Relaxed structures: InAl3P3As

One point defect at a time was put into InAl3P3As: Al vacancy (site 3 of 3); P-on-In antisite; As interstitial. The perfect cell has 32 atoms. Its lattice was held, and the atoms relaxed.

InAl3P3As (Pmm2), relaxed in r2SCAN+D4:
{"group": "Pmm2", "cell": {"a": 3.968, "b": 3.968, "c": 11.235}, "sites": [["Al", "1a", 0, 0, 0.0063], ["Al", "1d", 0.5, 0.5, 0.2429], ["Al", "1d", 0.5, 0.5, 0.753], ["As", "1b", 0, 0.5, 0.8797], ["In", "1a", 0, 0, 0.4977], ["P", "1b", 0, 0.5, 0.359], ["P", "1c", 0.5, 0, 0.1247], ["P", "1c", 0.5, 0, 0.6367]]}

A neutral Al vacancy (site 3 of 3) in InAl3P3As (Pmm2), 32-atom cell, spin-polarized, relaxed in r2SCAN:
{"group": "Fmm2", "cell": {"a": 7.959, "b": 15.914, "c": 22.56}, "sites": [["Al", "4a", 0, 0, 0.2514], ["Al", "4a", 0, 0, 0.4982], ["Al", "4a", 0, 0, 0.7517], ["Al", "8c", 0, 0.2479, 0.4986], ["Al", "8c", 0, 0.2498, 0.2512], ["Al", "16e", 0.2474, 0.1242, 0.3791], ["As", "8b", 0.25, 0.25, 0.3152], ["As", "8d", 0.2496, 0, 0.3152], ["In", "16e", 0.2496, 0.1215, 0.1225], ["P", "8b", 0.25, 0.25, 0.0562], ["P", "8c", 0, 0.1242, 0.4381], ["P", "8c", 0, 0.1247, 0.6935], ["P", "8c", 0, 0.1248, 0.1933], ["P", "8c", 0, 0.134, 0.9347], ["P", "8d", 0.2449, 0, 0.0517]]}

A neutral Al vacancy (site 3 of 3) in InAl3P3As (Pmm2), 32-atom cell, spin-polarized, relaxed in PBEsol (doubtful):
{"group": "Fmm2", "cell": {"a": 7.947, "b": 15.893, "c": 22.476}, "sites": [["Al", "4a", 0, 0, 0.2513], ["Al", "4a", 0, 0, 0.4967], ["Al", "4a", 0, 0, 0.7513], ["Al", "8c", 0, 0.2493, 0.2513], ["Al", "8c", 0, 0.2497, 0.9968], ["Al", "16e", 0.2458, 0.1239, 0.881], ["As", "8b", 0.25, 0.25, 0.3161], ["As", "8d", 0.2499, 0, 0.8154], ["In", "16e", 0.2493, 0.1216, 0.1214], ["P", "8b", 0.25, 0.25, 0.0552], ["P", "8c", 0, 0.1235, 0.941], ["P", "8c", 0, 0.1245, 0.1924], ["P", "8c", 0, 0.1248, 0.6925], ["P", "8c", 0, 0.125, 0.4372], ["P", "8d", 0.2424, 0, 0.0494]]}

A neutral Al vacancy (site 3 of 3) in InAl3P3As (Pmm2), 32-atom cell, spin-polarized, relaxed in r2SCAN+D4:
{"group": "Fmm2", "cell": {"a": 7.936, "b": 15.874, "c": 22.469}, "sites": [["Al", "4a", 0, 0, 0.0016], ["Al", "4a", 0, 0, 0.2486], ["Al", "4a", 0, 0, 0.7483], ["Al", "8c", 0, 0.2482, 0.0015], ["Al", "8c", 0, 0.2499, 0.2488], ["Al", "16e", 0.2478, 0.124, 0.1207], ["As", "8b", 0.25, 0.25, 0.1845], ["As", "8d", 0.2497, 0, 0.1848], ["In", "16e", 0.2492, 0.1212, 0.3777], ["P", "8b", 0.25, 0.25, 0.4438], ["P", "8c", 0, 0.1242, 0.0618], ["P", "8c", 0, 0.1246, 0.8067], ["P", "8c", 0, 0.1248, 0.3067], ["P", "8c", 0, 0.1327, 0.5645], ["P", "8d", 0.2423, 0, 0.4492]]}

A neutral P-on-In antisite in InAl3P3As (Pmm2), 32-atom cell, relaxed in r2SCAN:
{"group": "Fmm2", "cell": {"a": 7.959, "b": 15.914, "c": 22.56}, "sites": [["Al", "4a", 0, 0, 0.0024], ["Al", "4a", 0, 0, 0.5028], ["Al", "8c", 0, 0.25, 0.5037], ["Al", "16e", 0.2494, 0.1244, 0.8759], ["Al", "16e", 0.2496, 0.1238, 0.122], ["As", "8c", 0, 0.1249, 0.4395], ["As", "8c", 0, 0.1255, 0.9396], ["In", "4a", 0, 0, 0.2486], ["In", "8c", 0, 0.246, 0.749], ["P", "4a", 0, 0, 0.748], ["P", "8b", 0.25, 0.25, 0.0635], ["P", "8b", 0.25, 0.25, 0.3183], ["P", "8c", 0, 0.1174, 0.681], ["P", "8c", 0, 0.1269, 0.1801], ["P", "8d", 0.2446, 0, 0.8166], ["P", "8d", 0.2492, 0, 0.0619]]}

A neutral P-on-In antisite in InAl3P3As (Pmm2), 32-atom cell, relaxed in PBEsol:
{"group": "Fmm2", "cell": {"a": 7.947, "b": 15.893, "c": 22.476}, "sites": [["Al", "4a", 0, 0, 0.0025], ["Al", "4a", 0, 0, 0.503], ["Al", "8c", 0, 0.25, 0.504], ["Al", "16e", 0.2494, 0.1243, 0.8755], ["Al", "16e", 0.2499, 0.1237, 0.1223], ["As", "8c", 0, 0.1249, 0.4393], ["As", "8c", 0, 0.1256, 0.9395], ["In", "4a", 0, 0, 0.2484], ["In", "8c", 0, 0.2456, 0.7488], ["P", "4a", 0, 0, 0.7486], ["P", "8b", 0.25, 0.25, 0.0639], ["P", "8b", 0.25, 0.25, 0.3179], ["P", "8c", 0, 0.1164, 0.6816], ["P", "8c", 0, 0.1272, 0.1804], ["P", "8d", 0.2431, 0, 0.8157], ["P", "8d", 0.2491, 0, 0.0621]]}

A neutral P-on-In antisite in InAl3P3As (Pmm2), 32-atom cell, relaxed in r2SCAN+D4:
{"group": "Fmm2", "cell": {"a": 7.936, "b": 15.874, "c": 22.469}, "sites": [["Al", "4a", 0, 0, 0.4971], ["Al", "4a", 0, 0, 0.9976], ["Al", "8c", 0, 0.25, 0.4962], ["Al", "16e", 0.2494, 0.1244, 0.1241], ["Al", "16e", 0.2497, 0.1237, 0.878], ["As", "8c", 0, 0.1249, 0.5605], ["As", "8c", 0, 0.1255, 0.0604], ["In", "4a", 0, 0, 0.7514], ["In", "8c", 0, 0.2459, 0.2511], ["P", "4a", 0, 0, 0.2519], ["P", "8b", 0.25, 0.25, 0.1817], ["P", "8b", 0.25, 0.25, 0.4364], ["P", "8c", 0, 0.1171, 0.319], ["P", "8c", 0, 0.127, 0.8199], ["P", "8d", 0.2444, 0, 0.1834], ["P", "8d", 0.2492, 0, 0.9381]]}

A neutral As interstitial in InAl3P3As (Pmm2), 32-atom cell, relaxed in r2SCAN:
33
Lattice="7.9586 0 0 3.9793 -7.9568 0 -3.9793 0 -11.2799" pbc="T T T"
Al 0.08 -7.948 -11.18
Al 4.061 -7.934 -11.168
Al 0.069 -3.999 -11.171
Al 4.05 -3.981 -11.167
P 2.084 -7.921 -9.916
P 6.051 -7.948 -9.907
P 2.055 -4.006 -9.841
P 6.049 -4.007 -9.844
Al 6.092 -6.026 -8.558
Al 2.048 -1.964 -8.614
Al -1.819 -1.94 -8.647
Al 2.026 -6.008 -8.547
P 4.114 -1.767 -7.509
P 4.06 -6.182 -7.342
P 8.036 -6.073 -7.203
P 0.109 -1.956 -7.243
In 4.315 -3.956 -6.444
In 0.092 -4.008 -5.796
In 4.015 -0.118 -5.58
In 0.045 -0.038 -5.571
P 3.724 -3.255 -4.221
As 6.087 -4.015 -3.996
P 2.025 -0.05 -4.033
P 6.01 -0.056 -4.038
P 1.743 -4.082 -3.845
Al 6.011 -6.072 -2.689
Al 9.947 -6.087 -2.669
Al 2.059 -2.013 -2.679
Al 6.041 -1.969 -2.637
As 4.011 -5.975 -1.322
As 7.981 -5.988 -1.281
As 8.034 -1.967 -1.253
As 4.04 -1.98 -1.233

A neutral As interstitial in InAl3P3As (Pmm2), 32-atom cell, relaxed in PBEsol:
33
Lattice="7.9466 0 0 3.9733 -7.9464 0 -3.9733 0 -11.238" pbc="T T T"
Al 0.079 -7.927 -11.133
Al 4.062 -7.914 -11.129
Al 0.061 -3.996 -11.121
Al 4.032 -3.979 -11.115
P 2.085 -7.903 -9.883
P 6.043 -7.93 -9.864
P 2.042 -4.007 -9.795
P 6.03 -4.007 -9.801
Al 2.037 -1.962 -8.586
Al -1.815 -1.936 -8.624
Al 2.01 -6.004 -8.502
Al 6.074 -6.015 -8.509
P 4.104 -1.76 -7.489
P 4.042 -6.175 -7.3
P 8.015 -6.088 -7.16
P 0.104 -1.941 -7.221
In 4.348 -3.945 -6.413
In 0.13 -4 -5.806
In 4.004 -0.144 -5.55
In 0.039 -0.04 -5.546
P 3.798 -3.207 -4.179
As 6.131 -4.032 -3.999
P 2.015 -0.077 -4.019
P 5.996 -0.055 -4.027
P 1.795 -4.054 -3.87
Al 6.008 -6.084 -2.687
Al 9.944 -6.063 -2.679
Al 1.999 -2.016 -2.642
Al 5.986 -1.981 -2.648
As 4.01 -5.96 -1.324
As 7.98 -5.97 -1.289
As 4.002 -1.979 -1.226
As 7.969 -1.966 -1.238

A neutral As interstitial in InAl3P3As (Pmm2), 32-atom cell, relaxed in r2SCAN+D4:
33
Lattice="7.9359 0 0 3.968 -7.9369 0 -3.968 0 -11.2346" pbc="T T T"
Al 0.08 -7.925 -11.136
Al 4.051 -7.911 -11.122
Al 0.068 -3.989 -11.125
Al 4.037 -3.971 -11.122
P 2.079 -7.899 -9.877
P 6.036 -7.928 -9.867
P 2.049 -3.997 -9.801
P 6.03 -3.998 -9.804
Al 2.044 -1.96 -8.579
Al -1.812 -1.934 -8.615
Al 2.019 -5.992 -8.51
Al 6.072 -6.011 -8.522
P 4.105 -1.764 -7.48
P 4.046 -6.168 -7.309
P 8.011 -6.06 -7.173
P 0.109 -1.949 -7.216
In 4.325 -3.947 -6.414
In 0.101 -3.997 -5.779
In 4.001 -0.12 -5.558
In 0.043 -0.039 -5.547
P 3.711 -3.24 -4.201
As 6.075 -4.006 -3.988
P 2.017 -0.052 -4.015
P 5.99 -0.057 -4.021
P 1.737 -4.072 -3.831
Al 5.994 -6.056 -2.682
Al 9.918 -6.073 -2.659
Al 2.05 -2.008 -2.665
Al 6.018 -1.968 -2.627
As 4 -5.957 -1.319
As 7.957 -5.971 -1.277
As 4.026 -1.974 -1.223
As 8.007 -1.963 -1.248
